Ba2Y2SbAs (Cmcm)

This crystal was modelled from BaYBi (I4/mmm) by replacing Bi by As, then replacing 50% of the As by Sb in an ordered pattern.

Method
VASP relaxed the cell in r2SCAN, with PBE PAW potentials (As, Y_sv, Sb, Ba_sv_GW), a 520 eV cutoff, Gaussian smearing of 0.1 eV. That geometry also served for M11-L (VASP). A copy was also relaxed with PBEsol (VASP) and the machine-learned potential MACE-MPA-0.

Computing times, on virtual CPUs of a shared Intel Xeon server
Method | k-points | One run
r2SCAN (VASP) | 5×5×5 | not given
r2SCAN (GPAW) | 5×5×5 | 47 min on 8 CPUs
PBEsol (VASP) | 5×5×5 | not given
M11-L (VASP) | 5×5×5 | not given
MACE-MPA-0 | n/a | under 1 s on 1 CPU
One run is the wall time to compute the 12-atom cell from scratch, at fixed geometry with those k-points, plus any analysis of its bands, orbitals and charges, which differs between methods.

M11-L is a meta-GGA of the Minnesota family, with one local exchange at short range and another at long range. The density of states is a broadened average over interpolated bands, and can be 20% or more from the value at the Fermi level itself.

Structure
The crystal is orthorhombic (Cmcm). Its primitive cell in POSCAR format:
Ba2Y2SbAs
1.0
-4.8281 4.8281 0
-4.7785 -4.7785 0
2.3892 2.3892 8.8389
Y Ba As Sb
4 4 2 2
Direct
0.75 0.25 0
0.25 0.75 0
0.25 0.25 0
0.75 0.75 0
0 0.1813 0.3625
0.5 0.6742 0.3484
0.5 0.3187 0.6375
0 0.8258 0.6516
0 0.3901 0.7803
0.5 0.1099 0.2197
0.5 0.8781 0.7562
0 0.6219 0.2438

Stability
At 0 K, MACE-MPA-0 finds no imaginary vibration in a supercell of 48 atoms. Its r2SCAN energy of mixing from BaYAs and BaYSb in the I4/mmm structure is +17 meV/atom.

Properties
Property | r2SCAN | PBEsol | MACE-MPA-0 | M11-L
Formation energy (eV/atom) | −1.026 | −0.893 | −0.866 | n/a
Volume per atom (Å³) | 33.99 | 32.16 | 34.26 | n/a
Bulk modulus (GPa) | n/a | n/a | 27 | n/a
Density of states within 0.4 eV of E_F (states/eV per atom) | 1.04 | 1.09 | n/a | 1.29

It has no band gap in r2SCAN, and the states at the Fermi level are mainly Y d.